HfZr3Mo2Si4 (Amm2)

This crystal was built from Hf2MoSi2 (P4/mbm) by replacing 75% of the Hf by Zr in an ordered pattern.

The geometry is from r2SCAN (500 eV cutoff) under symmetry constraints. Values from the hybrid HISS, PBEsol and the machine-learned potential PET-MAD-S 1.6 follow a separate relaxation.

Computing times, on virtual CPUs of a shared AMD EPYC server
Method | k-points | One run
r2SCAN | 5×5×9 | 97 s on 1 CPU
PBEsol | 5×5×9 | 74 s on 1 CPU
r2SCAN+SOC | 5×5×9 | 1.9 min on 2 CPUs
HISS | 5×5×9 | 72 s on 6 CPUs
PET-MAD-S 1.6 | n/a | 1.1 s on 1 CPU
One run is the wall time to compute the 10-atom cell from scratch, at fixed geometry with those k-points, plus any analysis of its bands, orbitals and charges, which differs between methods.

HISS tends to make a metal's bands too wide and its moments too large, so a GGA is often nearer to measurement. HISS is a doubly range-separated hybrid on PBE, with exact exchange only at middle range. The density of states is a broadened average over interpolated bands, and can be 20% or more from the value at the Fermi level itself.

Property | r2SCAN | HISS | PBEsol | PET-MAD-S 1.6
Formation energy (eV/atom) | −0.839 | n/a | −0.857 | −0.875
Volume per atom (Å³) | 16.99 | 16.72 | 16.63 | 16.92
Bulk modulus (GPa) | 174 | n/a | 178 | 160
Density of states within 0.4 eV of E_F (states/eV per atom) | 0.36 | 0.25 | 0.40 | n/a
Shear modulus (GPa) | 112 | n/a | 116 | 117
Debye temperature from elasticity (K) | 499 | n/a | 507 | 509

It has no band gap in r2SCAN, and the states at the Fermi level are mainly Mo d and Zr d. It has none in HISS either.

At 0 K, PBEsol finds no imaginary vibration at the zone centre.

The crystal is orthorhombic (Amm2). Its primitive cell in extended XYZ format, in Å:
10
Lattice="6.6987 0.0039 0 0.0039 6.6987 0 0 0 3.7859" pbc="T T T"
Si 2.497 5.856 1.893
Si 4.194 0.859 1.893
Si 0.863 2.489 1.893
Si 5.849 4.205 1.893
Mo 0.007 0.005 1.893
Mo 3.346 3.345 1.893
Zr 1.178 4.52 0
Zr 5.53 2.177 0
Zr 4.521 5.533 0
Hf 2.178 1.173 0